Orthorhombic GaAlB2P4 from first principles

GaAlB2P4 was modelled from GaAlB2N4 (Pmm2; itself made from BN by substitution) by replacing N by P.

How was it computed?
We optimised the atoms and lattice with plane-wave rVV10 in our DFT code, keeping the symmetry. We then ran r2SCAN (VASP) on the result.

Computing times, on virtual CPUs of a shared Intel Xeon (Granite Rapids) server
Method | k-points | One run
rVV10 (our DFT code) | 8×3×4 | 33 s on 1 CPU
r2SCAN (VASP) | 8×3×4 | not given
One run is the wall time to compute the 8-atom cell from scratch, at fixed geometry with those k-points, plus any analysis of its bands, orbitals and charges, which differs between methods.

A machine-learned potential finds that this structure, once disturbed, distorts and gains at least 417 meV per atom. The formation energy's elemental references include orthorhombic P. The geometry comes from the rVV10 functional, which tends to make lattice constants too large, by up to about 3%.

What does the calculation predict?
Property | Method and value
Band gap (eV) | rVV10 gives 1.22, r2SCAN gives 1.45
Formation energy (eV/atom) | rVV10 gives 0.101
Volume per atom (Å³) | rVV10 gives 20.26
Harmonic-mean electron mass (m_e) | rVV10 gives 0.711

In rVV10 the gap is indirect; the valence edge is mainly P p; the conduction edge is mainly B p and P p. Local-orbital LDA in the program CP2K disagrees on the harmonic-mean electron mass, giving 0.365 m_e.

What is known of its stability?
At 0 K, rVV10 finds it unstable, with imaginary vibration at the zone centre (down to 129i cm⁻¹). In rVV10 it is unstable against its elements.

Where are the atoms?
The crystal is orthorhombic (Pmm2). Its primitive cell in JSON:
{"lattice_angstrom": [[3.5129, 0.0, 0.0], [0.0, 7.2858, 0.0], [0.0, 0.0, 6.3329]], "species": ["B", "B", "P", "P", "P", "P", "Al", "Ga"], "fractional": [[0.5, 0.5, 0.1673], [0.5, 0.0, 0.4977], [0.5, 0.0, 0.2053], [0.0, 0.5, 0.3021], [0.0, 0.0, 0.6341], [0.5, 0.5, 0.8722], [0.0, 0.0, 0.9945], [0.0, 0.5, 0.6601]]}